Relaxed structures: Ga3NO3

Biaxial strain was applied to Ga3NO3 in the (0001) plane. Positive strain is tensile. Indices refer to the conventional cell of the ordered crystal (P63/m). The atoms and the rest of the lattice relaxed, so that the only stress is the imposed one.

Ga3NO3 (P63/m), -0.5% biaxial strain in the (0001) plane, relaxed in PBEsol (VASP):
{"group": "P6_3/m", "cell": {"a": 8.2, "c": 3.12}, "sites": [["Ga", "6h", 0.1746, 0.762, 0.25], ["N", "2c", "1/3", "2/3", 0.25], ["O", "6h", 0.0274, 0.7097, 0.75]]}

Ga3NO3 (P63/m), +0.5% biaxial strain in the (0001) plane, relaxed in PBEsol (VASP):
{"group": "P6_3/m", "cell": {"a": 8.283, "c": 3.099}, "sites": [["Ga", "6h", 0.1769, 0.7634, 0.25], ["N", "2c", "1/3", "2/3", 0.25], ["O", "6h", 0.0276, 0.7086, 0.75]]}

Ga3NO3 (P63/m), +1% biaxial strain in the (0001) plane, relaxed in PBEsol (VASP):
{"group": "P6_3/m", "cell": {"a": 8.324, "c": 3.089}, "sites": [["Ga", "6h", 0.178, 0.764, 0.25], ["N", "2c", "1/3", "2/3", 0.25], ["O", "6h", 0.0277, 0.7081, 0.75]]}

Ga3NO3 (P63/m), +1% biaxial strain in the (0001) plane, other dimensions held, relaxed in PBEsol (VASP):
{"group": "P6_3/m", "cell": {"a": 8.324, "c": 3.109}, "sites": [["Ga", "6h", 0.1783, 0.7648, 0.25], ["N", "2c", "1/3", "2/3", 0.25], ["O", "6h", 0.0288, 0.709, 0.75]]}
